Relaxed structures: TaWMoSe6

Sheets with different numbers of layers were taken from layered TaWMoSe6, stacked as in the bulk. Each sheet stands free in vacuum, and its atoms and in-plane lattice relaxed.

TaWMoSe6 (Cm), relaxed in rVV10:
{"group": "Cm", "cell": {"a": 13.061, "b": 3.41, "c": 10.201, "beta": 120.67}, "sites": [["Mo", "2a", 0.2797, 0.5, 0.5593], ["Se", "2a", 0.0047, 0, 0.7504], ["Se", "2a", 0.1087, 0, 0.4759], ["Se", "2a", 0.1709, 0.5, 0.0787], ["Se", "2a", 0.2739, 0.5, 0.8069], ["Se", "2a", 0.3386, 0, 0.4185], ["Se", "2a", 0.4361, 0, 0.1367], ["Ta", "2a", 0.1095, 0, 0.2201], ["W", "2a", 0.4433, 0, 0.8871]]}

A sheet of TaWMoSe6 (Cm), 1 layer, relaxed in r2SCAN+D3(BJ):
9
Lattice="8.9101 -0.0014 0 -0.635 3.3048 0 0 0 16.4066" pbc="T T F"
Se 0.603 1.829 6.53
Se 3.848 0.739 6.564
Se 6.375 2.938 6.559
Ta 1.883 0.362 8.201
W 7.62 1.464 8.201
Mo 4.491 2.576 8.201
Se 3.848 0.739 9.838
Se 6.375 2.938 9.843
Se 0.603 1.829 9.872

A sheet of TaWMoSe6 (Cm), 1 layer, relaxed in rVV10:
9
Lattice="9.0244 -0.0014 0 -0.6431 3.3472 0 0 0 16.4066" pbc="T T F"
Se 3.896 0.749 6.529
Se 0.613 1.853 6.496
Se 6.456 2.976 6.523
Ta 1.912 0.367 8.201
W 7.715 1.482 8.201
Mo 4.548 2.609 8.201
Se 3.896 0.749 9.873
Se 0.613 1.853 9.906
Se 6.456 2.976 9.878

A sheet of TaWMoSe6 (Cm), 2 layers, relaxed in r2SCAN+D3(BJ):
18
Lattice="8.8962 -0.0004 0 -0.6336 3.2977 0 0 0 22.864" pbc="T T F"
Se 0.604 1.826 6.546
Se 3.847 0.739 6.589
Se 6.368 2.933 6.582
Ta 1.884 0.362 8.228
W 7.611 1.462 8.23
Mo 4.49 2.572 8.235
Se 3.839 0.738 9.864
Se 0.609 1.827 9.895
Se 6.37 2.934 9.87
Se 5.737 1.102 12.986
Se 2.57 2.204 12.993
Se 8.239 3.293 12.967
Mo 3.855 0.741 14.622
Ta 0.618 1.828 14.636
W 6.344 2.929 14.629
Se 5.733 1.102 16.275
Se 2.581 2.206 16.27
Se 8.231 3.291 16.314

A sheet of TaWMoSe6 (Cm), 2 layers, relaxed in rVV10:
18
Lattice="9.0193 -0.0005 0 -0.6424 3.3436 0 0 0 22.864" pbc="T T F"
Se 3.899 0.749 6.523
Se 0.613 1.851 6.481
Se 6.454 2.974 6.516
Ta 1.915 0.368 8.196
W 7.714 1.482 8.199
Mo 4.55 2.608 8.205
Se 3.89 0.748 9.868
Se 0.619 1.852 9.897
Se 6.456 2.974 9.875
Se 5.816 1.118 12.981
Se 2.605 2.234 12.988
Se 8.356 3.339 12.965
Mo 3.909 0.751 14.652
Ta 0.632 1.855 14.668
W 6.43 2.969 14.66
Se 5.812 1.117 16.341
Se 2.617 2.236 16.335
Se 8.347 3.337 16.38
